Relaxed structures: InAu2Bi

Hydrostatic pressure was applied to InAu2Bi. The atoms and the lattice relaxed at each pressure.

InAu2Bi (Pm), relaxed in MS1 (VASP):
{"group": "Pm", "cell": {"a": 4.03, "b": 4.094, "c": 5.716, "beta": 109.02}, "sites": [["Au", "1a", 0.9783, 0, 0.999], ["Au", "1b", 0.1869, 0.5, 0.3629], ["Bi", "1b", 0.4323, 0.5, 0.8894], ["In", "1a", 0.7326, 0, 0.467]]}

InAu2Bi (Pm), relaxed in r2SCAN (our DFT code) (doubtful: it relaxed to a cell whose proportions differ from the given one's by over 8%):
{"group": "Pm", "cell": {"a": 4.23, "b": 3.95, "c": 5.746, "beta": 105.82}, "sites": [["Au", "1a", 0.0642, 0, 0.005], ["Au", "1b", 0.7698, 0.5, 0.6324], ["Bi", "1b", 0.5938, 0.5, 0.1127], ["In", "1a", 0.242, 0, 0.5316]]}

InAu2Bi (Pm), at 2 GPa, relaxed in PBEsol (our DFT code):
{"group": "Pm", "cell": {"a": 3.962, "b": 4.113, "c": 5.688, "beta": 109.45}, "sites": [["Au", "1a", 0.9845, 0, 0.9993], ["Au", "1b", 0.1809, 0.5, 0.3627], ["Bi", "1b", 0.4353, 0.5, 0.8906], ["In", "1a", 0.7294, 0, 0.4657]]}

InAu2Bi (Pm), at 2 GPa, relaxed in r2SCAN (our DFT code):
{"group": "Pm", "cell": {"a": 4.082, "b": 4.051, "c": 5.725, "beta": 108.04}, "sites": [["Au", "1a", 0.039, 0, 0.0055], ["Au", "1b", 0.7964, 0.5, 0.6326], ["Bi", "1b", 0.5763, 0.5, 0.1098], ["In", "1a", 0.2582, 0, 0.5338]]}

InAu2Bi (Pm), at 4 GPa, relaxed in PBEsol (our DFT code):
{"group": "Pm", "cell": {"a": 3.904, "b": 4.12, "c": 5.656, "beta": 109.57}, "sites": [["Au", "1a", 0.9873, 0, 0.0002], ["Au", "1b", 0.1786, 0.5, 0.362], ["Bi", "1b", 0.4358, 0.5, 0.8902], ["In", "1a", 0.7285, 0, 0.4659]]}

InAu2Bi (Pm), at 4 GPa, relaxed in r2SCAN (our DFT code):
{"group": "Pm", "cell": {"a": 4.003, "b": 4.077, "c": 5.697, "beta": 108.72}, "sites": [["Au", "1a", 0.9717, 0, 0.9951], ["Au", "1b", 0.1931, 0.5, 0.3668], ["Bi", "1b", 0.4297, 0.5, 0.8909], ["In", "1a", 0.7356, 0, 0.4655]]}

InAu2Bi (Pm), at 4 GPa, relaxed in HSE06 (our DFT code) (doubtful: it relaxed to a cell whose proportions differ from the given one's by over 8%):
{"group": "Pm", "cell": {"a": 3.748, "b": 4.387, "c": 5.627, "beta": 109.0}, "sites": [["Au", "1a", 0.0087, 0, 0.0061], ["Au", "1b", 0.1851, 0.5, 0.3561], ["Bi", "1b", 0.4516, 0.5, 0.8876], ["In", "1a", 0.7427, 0, 0.4684]]}

InAu2Bi (Pm), at 8 GPa, relaxed in PBEsol (our DFT code):
{"group": "Pm", "cell": {"a": 3.802, "b": 4.132, "c": 5.596, "beta": 109.58}, "sites": [["Au", "1a", 0.9902, 0, 0.0017], ["Au", "1b", 0.1761, 0.5, 0.3606], ["Bi", "1b", 0.4357, 0.5, 0.889], ["In", "1a", 0.7281, 0, 0.4669]]}

InAu2Bi (Pm), at 8 GPa, relaxed in MS1 (VASP):
{"group": "Pm", "cell": {"a": 3.864, "b": 4.06, "c": 5.607, "beta": 109.63}, "sites": [["Au", "1a", 0.9889, 0, 0.0007], ["Au", "1b", 0.1776, 0.5, 0.3618], ["Bi", "1b", 0.4357, 0.5, 0.8885], ["In", "1a", 0.728, 0, 0.4674]]}

InAu2Bi (Pm), at 8 GPa, relaxed in r2SCAN (our DFT code):
{"group": "Pm", "cell": {"a": 3.916, "b": 4.07, "c": 5.643, "beta": 109.19}, "sites": [["Au", "1a", 0.9802, 0, 0.9963], ["Au", "1b", 0.1854, 0.5, 0.3659], ["Bi", "1b", 0.4334, 0.5, 0.8906], ["In", "1a", 0.7311, 0, 0.4655]]}

InAu2Bi (Pm), at 8 GPa, relaxed in HSEsol (our DFT code) (doubtful: it relaxed to a cell whose proportions differ from the given one's by over 8%):
{"group": "Pm", "cell": {"a": 3.652, "b": 4.296, "c": 5.529, "beta": 108.92}, "sites": [["Au", "1a", 0.0116, 0, 0.0074], ["Au", "1b", 0.1831, 0.5, 0.3555], ["Bi", "1b", 0.4519, 0.5, 0.8857], ["In", "1a", 0.7417, 0, 0.4696]]}

InAu2Bi (Pm), at 8 GPa, relaxed in HSE06 (our DFT code) (doubtful: it relaxed to a cell whose proportions differ from the given one's by over 8%):
{"group": "Pm", "cell": {"a": 3.662, "b": 4.359, "c": 5.578, "beta": 108.72}, "sites": [["Au", "1a", 0.0104, 0, 0.0074], ["Au", "1b", 0.1844, 0.5, 0.3554], ["Bi", "1b", 0.4516, 0.5, 0.8852], ["In", "1a", 0.7418, 0, 0.4703]]}
